Trigonal W2Re2S7Se from first principles

W2Re2S7Se was derived from Mo2Re2S7Se (P3m1; itself made from MoS2 by substitution) by replacing Mo by W.

How was it computed?
We optimised the atoms and lattice with plane-wave PBE+D3(BJ) in GPAW, keeping the symmetry.

Computing times, on virtual CPUs of a shared server
Method | k-points | One run
PBE+D3(BJ) (GPAW) | 12×12×2 | 2.4 min on 8 CPUs
r2SCAN (VASP) | 12×12×2 | not given
One run is the wall time to compute the 12-atom cell from scratch, at fixed geometry with those k-points, plus any analysis of its bands, orbitals and charges, which differs between methods.

A machine-learned potential finds that this structure, once disturbed, distorts and gains at least 22 meV per atom. The density of states is a broadened average over interpolated bands, and can be 20% or more from the value at the Fermi level itself. The formation energy's elemental references include the S8 molecule.

Where are the atoms?
{"space_group": "P3m1 (No. 156)", "abc_angstrom": [3.15, 3.15, 24.264], "angles": [90, 90, 120], "sites": [["S", "1b", 0.3333, 0.6667, 0.311], ["S", "1a", 0, 0, 0.1911], ["S", "1b", 0.3333, 0.6667, 0.441], ["S", "1a", 0, 0, 0.061], ["S", "1a", 0, 0, 0.6881], ["S", "1b", 0.3333, 0.6667, 0.9408], ["S", "1a", 0, 0, 0.5596], ["Se", "1b", 0.3333, 0.6667, 0.8035], ["W", "1b", 0.3333, 0.6667, 0.1261], ["W", "1a", 0, 0, 0.376], ["Re", "1b", 0.3333, 0.6667, 0.6228], ["Re", "1a", 0, 0, 0.879]]}

What does the calculation predict?
Property | PBE+D3(BJ)
Formation energy (eV/atom) | −0.649
Volume per atom (Å³) | 17.38
Density of states within 0.4 eV of E_F (states/eV per atom) | 0.39

It has no band gap in PBE+D3(BJ), and the states at the Fermi level are mainly Re d.